Crystal record: HfTiRh2Si2 (Pmn21)

HfTiRh2Si2 was derived from TiRhSi (Pnma) by replacing 50% of the Ti by Hf in an ordered pattern.

How was it computed?
The geometry is from r2SCAN (our DFT code, 500 eV cutoff) under symmetry constraints. Values from the hybrid HSE06 (our DFT code) and the machine-learned potential PET-OMat-S follow a separate relaxation.

Computing times, on virtual CPUs of a shared AMD EPYC server
Method | k-points | One run
r2SCAN (our DFT code) | 5×8×4 | 2.1 min on 1 CPU
TM (VASP) | 5×8×4 | not given
r2SCAN+SOC (our DFT code) | 5×8×4 | 2.3 min on 2 CPUs
HSE06 (our DFT code) | 5×8×4 | 2 min on 6 CPUs
PET-OMat-S | n/a | under 1 s on 1 CPU
One run is the wall time to compute the 12-atom cell from scratch, at fixed geometry with those k-points, plus any analysis of its bands, orbitals and charges, which differs between methods.

HSE06 tends to make a metal's bands too wide and its moments too large, so a GGA is often nearer to measurement. The density of states is a broadened average over interpolated bands, and can be 20% or more from the value at the Fermi level itself.

Where are the atoms?
The crystal is orthorhombic (Pmn21). Its primitive cell in fractional coordinates:
a, b, c = 6.386, 3.851, 7.321 Å; α, β, γ = 90°, 90°, 90°
Si 0.7646 0.25 0.3806
Si 0.2195 0.75 0.6199
Si 0.7354 0.75 0.8806
Si 0.2805 0.25 0.1199
Hf 0.5188 0.25 0.6839
Hf 0.9812 0.75 0.1839
Ti 0.4763 0.75 0.3161
Ti 0.0237 0.25 0.8161
Rh 0.6519 0.25 0.0649
Rh 0.3506 0.75 0.9347
Rh 0.8481 0.75 0.5649
Rh 0.1494 0.25 0.4347

What does the calculation predict?
Property | r2SCAN | HSE06 | PET-OMat-S
Formation energy (eV/atom) | −1.069 | −1.180 | −1.025
Volume per atom (Å³) | 15.00 | 14.89 | 15.24
Bulk modulus (GPa) | 202 | n/a | 182
Density of states within 0.4 eV of E_F (states/eV per atom) | 0.64 | 0.52 | n/a
Shear modulus (GPa) | 103 | n/a | 83

It has no band gap in r2SCAN, and the states at the Fermi level are mainly Ti d and Rh d. It has none in HSE06 either.

What is known of its stability?
At 0 K, PBEsol in our DFT code finds no imaginary vibration at the zone centre. Its r2SCAN energy of mixing from TiRhSi and HfRhSi in the Pnma structure is +7 meV/atom.